Relaxed structures: C13H12Cl2N2OZn

Hydrostatic pressure was applied to C13H12Cl2N2OZn. The atoms and the lattice relaxed at each pressure.

C13H12Cl2N2OZn (P-1), relaxed in HSE06+D3 (VASP):
{"group": "P-1", "cell": {"a": 8.013, "b": 9.217, "c": 10.878, "alpha": 85.93, "beta": 77.07, "gamma": 64.56}, "sites": [["C", "2i", 0.2124, 0.8015, 0.0159], ["C", "2i", 0.2253, 0.1149, 0.2173], ["C", "2i", 0.2467, 0.2097, 0.1152], ["C", "2i", 0.2955, 0.451, 0.3433], ["C", "2i", 0.3067, 0.3501, 0.4447], ["C", "2i", 0.3679, 0.6988, 0.5721], ["C", "2i", 0.3742, 0.9161, 0.3703], ["C", "2i", 0.3799, 0.5979, 0.6732], ["C", "2i", 0.3843, 0.018, 0.2629], ["C", "2i", 0.4215, 0.2075, 0.0643], ["C", "2i", 0.4248, 0.8933, 0.8833], ["C", "2i", 0.4523, 0.4771, 0.2845], ["C", "2i", 0.4749, 0.2741, 0.4874], ["Cl", "2i", 0.0423, 0.1154, 0.6278], ["Cl", "2i", 0.1001, 0.3861, 0.8384], ["H", "2i", 0.0631, 0.8311, 0.0287], ["H", "2i", 0.0903, 0.1138, 0.2601], ["H", "2i", 0.1278, 0.2867, 0.0745], ["H", "2i", 0.165, 0.5092, 0.3101], ["H", "2i", 0.1851, 0.3285, 0.4908], ["H", "2i", 0.2357, 0.9232, 0.4151], ["H", "2i", 0.2377, 0.7526, 0.5383], ["H", "2i", 0.24, 0.8211, 0.1057], ["H", "2i", 0.2594, 0.5741, 0.7178], ["H", "2i", 0.2955, 0.6764, 0.983], ["H", "2i", 0.438, 0.2813, 0.9851], ["H", "2i", 0.4432, 0.5579, 0.2063], ["N", "2i", 0.4441, 0.9867, 0.7879], ["N", "2i", 0.4749, 0.1741, 0.5912], ["O", "2i", 0.2487, 0.9076, 0.9229], ["Zn", "2i", 0.2364, 0.1676, 0.7129]]}

C13H12Cl2N2OZn (P-1), at 2 GPa, relaxed in HSE06+D3 (VASP):
{"group": "P-1", "cell": {"a": 7.86, "b": 8.379, "c": 10.66, "alpha": 88.42, "beta": 78.59, "gamma": 65.54}, "sites": [["C", "2i", 0.197, 0.7762, 0.017], ["C", "2i", 0.2362, 0.1203, 0.1968], ["C", "2i", 0.2629, 0.2162, 0.0922], ["C", "2i", 0.2824, 0.4546, 0.3458], ["C", "2i", 0.2954, 0.3504, 0.4493], ["C", "2i", 0.3735, 0.704, 0.5719], ["C", "2i", 0.3794, 0.9233, 0.3613], ["C", "2i", 0.3874, 0.6003, 0.6754], ["C", "2i", 0.3922, 0.0255, 0.25], ["C", "2i", 0.4117, 0.8798, 0.8928], ["C", "2i", 0.4377, 0.2199, 0.0476], ["C", "2i", 0.4411, 0.4796, 0.2837], ["C", "2i", 0.4674, 0.27, 0.4907], ["Cl", "2i", 0.0285, 0.1088, 0.6298], ["Cl", "2i", 0.0984, 0.412, 0.8352], ["H", "2i", 0.0477, 0.8049, 0.0254], ["H", "2i", 0.0993, 0.1181, 0.236], ["H", "2i", 0.1474, 0.2907, 0.0449], ["H", "2i", 0.1497, 0.5147, 0.3127], ["H", "2i", 0.1724, 0.3289, 0.4978], ["H", "2i", 0.2196, 0.8018, 0.1107], ["H", "2i", 0.2399, 0.9302, 0.4052], ["H", "2i", 0.2405, 0.7605, 0.5391], ["H", "2i", 0.2653, 0.5774, 0.7228], ["H", "2i", 0.2831, 0.6392, 0.983], ["H", "2i", 0.4304, 0.563, 0.2036], ["H", "2i", 0.4573, 0.2957, 0.9669], ["N", "2i", 0.435, 0.9764, 0.7964], ["N", "2i", 0.4693, 0.1671, 0.5966], ["O", "2i", 0.2349, 0.891, 0.926], ["Zn", "2i", 0.2312, 0.1619, 0.7155]]}

C13H12Cl2N2OZn (P-1), at 2 GPa, relaxed in r2SCAN+D3(BJ) (our DFT code):
{"group": "P-1", "cell": {"a": 7.852, "b": 8.301, "c": 10.583, "alpha": 89.48, "beta": 78.64, "gamma": 65.55}, "sites": [["C", "2i", 0.196, 0.7748, 0.0174], ["C", "2i", 0.2367, 0.1205, 0.1955], ["C", "2i", 0.2645, 0.2154, 0.0905], ["C", "2i", 0.2804, 0.4545, 0.3476], ["C", "2i", 0.2936, 0.3499, 0.4509], ["C", "2i", 0.3736, 0.7057, 0.5713], ["C", "2i", 0.3789, 0.9249, 0.3607], ["C", "2i", 0.3877, 0.6018, 0.6747], ["C", "2i", 0.3924, 0.0262, 0.2498], ["C", "2i", 0.41, 0.8792, 0.8932], ["C", "2i", 0.4398, 0.2197, 0.0464], ["C", "2i", 0.44, 0.4787, 0.2848], ["C", "2i", 0.4667, 0.2685, 0.4916], ["Cl", "2i", 0.0265, 0.1092, 0.6312], ["Cl", "2i", 0.0984, 0.4143, 0.8364], ["H", "2i", 0.0462, 0.8042, 0.0268], ["H", "2i", 0.0996, 0.1185, 0.2347], ["H", "2i", 0.1475, 0.5154, 0.315], ["H", "2i", 0.1495, 0.2889, 0.0427], ["H", "2i", 0.1706, 0.3287, 0.5001], ["H", "2i", 0.2198, 0.8022, 0.1113], ["H", "2i", 0.2396, 0.9311, 0.4047], ["H", "2i", 0.2406, 0.7625, 0.5386], ["H", "2i", 0.2652, 0.5796, 0.7225], ["H", "2i", 0.2832, 0.6364, 0.9809], ["H", "2i", 0.4294, 0.5619, 0.2046], ["H", "2i", 0.46, 0.2951, 0.9657], ["N", "2i", 0.4336, 0.9759, 0.7964], ["N", "2i", 0.4686, 0.1653, 0.5969], ["O", "2i", 0.2326, 0.8906, 0.9256], ["Zn", "2i", 0.2327, 0.1596, 0.7151]]}
